Relaxed structures: Mg3SSe2

In Mg3SSe2, one S atom in 4 was replaced by Cl or Sb. All runs used one cell of 24 atoms, in which the atoms and the lattice relaxed.

Cl substituting for S in Mg3SSe2 (P3m1), 1 in 4, relaxed in PBE (VASP):
{"group": "P3m1", "cell": {"a": 8.416, "c": 10.262}, "sites": [["Cl", "1a", 0, 0, 0.2486], ["Mg", "1a", 0, 0, 0.9937], ["Mg", "1b", "1/3", "2/3", 0.6677], ["Mg", "1c", "2/3", "1/3", 0.325], ["Mg", "3d", 0.0015, 0.5007, 0.0095], ["Mg", "3d", 0.1781, 0.3562, 0.3283], ["Mg", "3d", 0.3349, 0.1674, 0.6663], ["S", "3d", 0.501, 0.002, 0.2509], ["Se", "1b", "1/3", "2/3", 0.9215], ["Se", "1c", "2/3", "1/3", 0.5781], ["Se", "3d", 0.1663, 0.3327, 0.5791], ["Se", "3d", 0.3356, 0.1678, 0.921]]}

Sb substituting for S in Mg3SSe2 (P3m1), 1 in 4, spin-polarized, relaxed in PBE (VASP):
{"group": "P3m1", "cell": {"a": 8.409, "c": 10.393}, "sites": [["Mg", "1a", 0, 0, 0.9756], ["Mg", "1b", "1/3", "2/3", 0.6811], ["Mg", "1c", "2/3", "1/3", 0.3229], ["Mg", "3d", 0.1796, 0.3592, 0.3363], ["Mg", "3d", 0.3383, 0.1692, 0.6628], ["Mg", "3d", 0.5004, 0.0009, 0.0112], ["S", "3d", 0.5006, 0.0013, 0.2512], ["Sb", "1a", 0, 0, 0.2406], ["Se", "1b", "1/3", "2/3", 0.9298], ["Se", "1c", "2/3", "1/3", 0.5707], ["Se", "3d", 0.1695, 0.3391, 0.5858], ["Se", "3d", 0.3433, 0.1716, 0.9124]]}
